Trigonal HfTi4NbC6 from first principles

HfTi4NbC6 was derived from ZrTa4NbC6 (P3m1; itself made from TaC by substitution) by replacing Zr by Hf, then replacing Ta by Ti.

Structure relaxed by PBEsol in the program VASP. Relaxed separately: the machine-learned potential PET-MAD-S 1.6 and r2SCAN (VASP).

Computing times, on virtual CPUs of a shared server
Method | k-points | One run
PBEsol (VASP) | 11×11×2 | 3.7 min on 1 CPU
r2SCAN (VASP) | 11×11×2 | 2.3 min on 4 CPUs
PET-MAD-S 1.6 | n/a | under 1 s on 1 CPU
One run is the wall time to compute the 12-atom cell from scratch, at fixed geometry with those k-points, plus any analysis of its bands, orbitals and charges, which differs between methods.

The density of states is a broadened average over interpolated bands, and can be 20% or more from the value at the Fermi level itself. The formation energy's elemental references include diamond-cubic C.

The crystal is trigonal (P3m1). Its primitive cell in extended XYZ format, in Å:
12
Lattice="1.5507 2.6858 0 1.5507 -2.6858 0 0 0 -15.1076" pbc="T T T"
C 1.551 0.895 -1.34
C 0 0 -3.79
C 1.551 -0.895 -6.239
C 1.551 0.895 -8.69
C 0 0 -11.261
C 1.551 -0.895 -13.995
Hf 1.551 0.895 -12.657
Nb 1.551 -0.895 -9.965
Ti 0 0 -0.13
Ti 1.551 -0.895 -2.57
Ti 1.551 0.895 -5.009
Ti 0 0 -7.445

At 0 K, PET-MAD-S 1.6 finds no imaginary vibration in a supercell of 48 atoms.

Property | Method and value
Formation energy (eV/atom) | PBEsol gives −0.883, PET-MAD-S 1.6 gives −0.999, r2SCAN gives −0.976
Volume per atom (Å³) | PBEsol gives 10.49, PET-MAD-S 1.6 gives 10.78, r2SCAN gives 10.77
Bulk modulus (GPa) | PET-MAD-S 1.6 gives 246
Density of states within 0.4 eV of E_F (states/eV per atom) | PBEsol gives 0.21, r2SCAN gives 0.19

It has no band gap in PBEsol, and the states at the Fermi level are mainly Ti d, C p and Nb d.